Tetragonal SrPbHfTiO6 from first principles

This crystal was derived from Sr2HfTiO6 (I4/m; itself made from SrHfO3 by substitution) by replacing 50% of the Sr by Pb in an ordered pattern.

VASP relaxed the cell in PBE, with PBE PAW potentials (O, Ti_sv, Sr_sv, Hf_pv, Pb_d), a 520 eV cutoff, Gaussian smearing of 0.02 eV. That geometry also served for the hybrid PBE0 (VASP). A copy was also relaxed with local-orbital LDA+U (SIESTA; U = 3 eV on Ti 3d) and the machine-learned potential SevenNet-0+D3(BJ).

Computing times, on virtual CPUs of a shared server
Method | k-points | One run
PBE (VASP) | 6×6×6 | not given
LDA+U (SIESTA) | 6×6×6 | 96 s on 4 CPUs
SCAN (GPAW) | 6×6×6 | not given
PBE0 (VASP) | 3×3×3 | not given
SevenNet-0+D3(BJ) | n/a | under 1 s on 1 CPU
One run is the wall time to compute the 10-atom cell from scratch, at fixed geometry with those k-points, plus any analysis of its bands, orbitals and charges, which differs between methods.

The PBE0 k-mesh misses a band edge, which was reached by a step of 0.13 eV along the PBE bands. Spin-orbit coupling is left out of the properties listed below, though the crystal holds Pb.

The crystal is tetragonal (I-4). Its primitive cell in extended XYZ format, in Å:
10
Lattice="-2.845 2.845 4.0712 2.845 -2.845 4.0712 2.845 2.845 -4.0712" pbc="T T T"
O 1.175 4.091 0.014
O 1.599 1.175 -0.014
O 1.246 1.67 4.058
O 1.67 -1.246 4.085
O 0 0 6.154
O 0 0 1.988
Ti 0 0 0
Pb 2.845 0 2.036
Sr 0 2.845 2.036
Hf 0 0 4.071

Property | Method and value
Band gap (eV) | PBE gives 2.56, PBE0 gives 4.59, LDA+U gives 2.79
Formation energy (eV/atom) | PBE gives −2.856, SevenNet-0+D3(BJ) gives −2.959
Volume per atom (Å³) | PBE gives 13.18, LDA+U gives 12.50, SevenNet-0+D3(BJ) gives 12.95

In PBE the gap is indirect; the valence edge is mainly O p; the conduction edge is mainly Ti d.

At 0 K, PBE finds it unstable, with imaginary vibration at the zone centre (down to 50i cm⁻¹).